Crystal record: Ba6TiV5O18 (P1)

The starting structure is that of Ba6Ti5PtO18 (P3m1), with Ti replaced by V, and Pt replaced by Ti.

Method
VASP relaxed the atoms and the lattice in PBE+U, with PBE PAW potentials (O, Ti_pv, V_pv, Ba_sv_GW), a 520 eV cutoff, Gaussian smearing of 0.05 eV, U = 3.25 eV on V d and 5×5×2 k-points along the computed cell's own vectors. r2SCAN was run once at that geometry, with no U, from the same starting spins. The spins are collinear and spin–orbit coupling is left out, so no moment has an orbital part. An atom's moment is the part within a sphere round it, so the atoms' moments needn't add up to the cell's. In a test, such moments on V to Ni lay typically 0.2 to 0.4 μB from measured ordered moments. In a test, a search of spin orders like the one below ended with antiparallel spins for three in four known antiferromagnets, and with parallel ones for seven in eight ferromagnets.

Computing times, on virtual CPUs of a shared Intel Xeon server
Method | k-points | Work | Runs | Total CPU time
PBE+U (VASP) | 5×5×2 | 1 cell of 30 atoms, relaxed | 35 | 67 h
r2SCAN (VASP) | 5×5×2 | 1 cell of 30 atoms, fixed geometry | 1 | 7.8 h
A total includes any relaxation, mostly from another method's geometry, and further runs for band edges, spin states, other properties or references, whose cells and meshes can differ.

The PBE+U formation energy is against the pure elements, each relaxed by the same method but with no U on V. It includes the fitted corrections of Wang et al. (2021) that the Materials Project uses: −0.687 eV for each O and −1.700 eV for each V. In a test on known compounds, such values lay typically 0.05 eV per atom from measured enthalpies, and over 0.18 in one case of ten. It doesn't show whether the crystal is stable against other compounds.

Structure
The crystal is triclinic (P1). Its 30-atom cell in extended XYZ format, in Å:
30
Lattice="5.7631 -0.0092 0.0367 -2.8896 4.9844 -0.0175 0.0893 0.0023 14.025" pbc="T T T"
O 2.985 0.096 8.161
O 1.524 2.524 8.122
O -1.282 2.594 8.092
O 0.02 1.652 5.867
O -1.444 4.158 5.848
O 1.374 4.13 5.879
O -0.02 1.586 1.181
O -1.512 4.153 1.202
O 1.487 4.162 1.193
O 0.024 4.956 12.919
O 1.479 2.459 12.904
O 4.311 2.445 12.88
O 2.993 3.117 10.463
O 4.258 0.88 10.538
O 1.688 0.918 10.544
O 2.866 3.501 3.494
O 4.494 0.725 3.472
O 1.299 0.747 3.512
Ti 0.103 0.022 4.855
V 0.085 3.304 7.027
V 0.076 3.31 13.988
V 2.958 1.647 9.213
V 2.98 1.629 11.901
V 2.817 4.951 2.144
Ba 0.082 0.012 8.364
Ba 2.933 1.667 5.712
Ba 2.846 1.634 1.348
Ba 2.949 4.962 12.663
Ba 0.098 3.31 10.522
Ba 0 3.314 3.511

Spin moments in μB, in the same order of atoms:
PBE+U: −0.04 0.01 −0.04 0.00 0.00 −0.04 −0.02 −0.02 −0.02 −0.02 −0.02 −0.04 −0.04 −0.01 −0.02 0.00 0.00 0.00 0.02 1.03 1.81 1.01 1.05 0.14 0.00 0.00 0.00 0.00 0.00 0.00
r2SCAN: −0.04 0.00 −0.06 0.00 0.00 −0.04 −0.03 −0.03 −0.02 −0.04 −0.04 −0.05 −0.04 −0.01 −0.02 0.00 0.00 0.00 0.03 1.06 1.70 1.00 1.01 0.27 0.00 0.00 0.00 0.00 0.00 0.00

Results
Net spin moment of the 30-atom cell: PBE+U gives 5.00 μB, r2SCAN gives 5.00 μB
Formation energy: PBE+U gives −3.004 eV/atom
Volume: PBE+U gives 13.42 Å³ per atom

In PBE+U the state given has parallel spins, and a gap at the computed k-points. Its spins started with sizes of 0.6 μB on Ti and 3 μB on V. The crystal was first relaxed from a start with parallel spins, and two other patterns of signs were then tried at that geometry. The first state was taken further. The nearest other had antiparallel spins that don't cancel, with a net moment of 3.00 μB for this cell, and lay 19 meV per atom of V above it. An order that wasn't tried may lie lower. While the symmetry was kept, the lowest of these states had partly filled d levels and no gap. So it was relaxed again with no symmetry, which lets the d orbitals fill otherwise. That lowered it by 20 meV per atom, and gave the structure and values here. The orders weren't compared again. Any distortions of under 0.02 Å were then averaged out. The crystal started in the space group P3m1 and ended in P1. That change may belong to this one state at 0 K, and need not be seen in a sample.